Pb7S3SeTe3 (R3m)

The starting structure is that of PbS (Fm-3m), with 1/7 of the S replaced by Se and 3/7 of the S replaced by Te in one ordered arrangement.

Method
Structure relaxed by r2SCAN in the program VASP. Also run on that structure: the hybrid HSE06 (VASP). Relaxed separately: PBEsol (Quantum ESPRESSO).

Computing times, on virtual CPUs of a shared Intel Xeon server
Method | k-points | One run
r2SCAN (VASP) | 6×6×6 | not given
PBEsol (Quantum ESPRESSO) | 6×6×6 | 5.4 min on 8 CPUs
HSE06 (VASP) | 4×4×4 | not given
One run is the wall time to compute the 14-atom cell from scratch, at fixed geometry with those k-points, plus any analysis of its bands, orbitals and charges, which differs between methods.

Spin-orbit coupling is left out of the properties listed below, though the crystal holds Pb and Te. The formation energy's elemental references include the S8 molecule.

Structure
The crystal is trigonal (R3m). Its primitive cell in extended XYZ format, in Å:
14
Lattice="-4.4154 0 0 -2.2077 0 -3.8238 2.2077 -25.1912 1.2746" pbc="T T T"
S 0 -15.857 0
S -4.415 -9.05 -2.549
S 0 -5.774 0
Se -2.208 -12.456 -1.275
Te -2.208 -23.41 -1.275
Te -4.415 -19.457 -2.549
Te -2.208 -2.172 -1.275
Pb 0 -0.197 0
Pb 0 -21.43 0
Pb -2.208 -17.464 -1.275
Pb -4.415 -14.214 -2.549
Pb 0 -10.684 0
Pb -2.208 -7.416 -1.275
Pb -4.415 -4.163 -2.549

Properties
Property | Method and value
Band gap (eV) | r2SCAN gives 0.56, HSE06 gives 0.71, PBEsol gives 0.26
Formation energy (eV/atom) | r2SCAN gives −0.586, PBEsol gives −0.462
Volume per atom (Å³) | r2SCAN gives 30.38, PBEsol gives 29.10
Harmonic-mean electron mass (m_e) | r2SCAN gives 0.259

In r2SCAN the gap is direct; the valence edge is mainly Te p and Pb s. mBJ in the program VASP has no result, as it failed a test of convergence.

Stability
At 0 K, the machine-learned potential SevenNet-0 finds it unstable, with imaginary vibration in a supercell of 56 atoms (down to 30i cm⁻¹).